Relaxed structures: Cd2Hg2SeTe3

In Cd2Hg2SeTe3, every Cd atom was replaced by Mg, Zn or Pb. Each began in the structure of Cd2Hg2SeTe3, and the atoms and the lattice relaxed within its symmetry.

Pb2Hg2SeTe3 (Cm), held on the lattice of Cd2Hg2SeTe3, relaxed in PBE (VASP):
{"group": "Cm", "cell": {"a": 17.116, "b": 4.622, "c": 7.998, "beta": 117.85}, "sites": [["Hg", "2a", 0.0201, 0.5, 0.8228], ["Hg", "2a", 0.469, 0.5, 0.3348], ["Pb", "2a", 0.2278, 0.5, 0.4923], ["Pb", "2a", 0.3059, 0, 0.9396], ["Se", "2a", 0.3385, 0, 0.5899], ["Te", "2a", 0.0201, 0.5, 0.1785], ["Te", "2a", 0.0872, 0, 0.7243], ["Te", "2a", 0.2815, 0.5, 0.1677]]}
